Relaxed structures: TaTiAl2

In TaTiAl2, every Ti atom was replaced by Cu or Pt. Each began in the structure of TaTiAl2, and the atoms and the lattice relaxed within its symmetry.

TaCuAl2 (I4/mmm), held on the lattice of TaTiAl2, relaxed in PBE (VASP):
{"group": "I4/mmm", "cell": {"a": 3.999, "c": 8.214}, "sites": [["Al", "4d", 0, 0.5, 0.25], ["Cu", "2b", 0, 0, 0.5], ["Ta", "2a", 0, 0, 0]]}
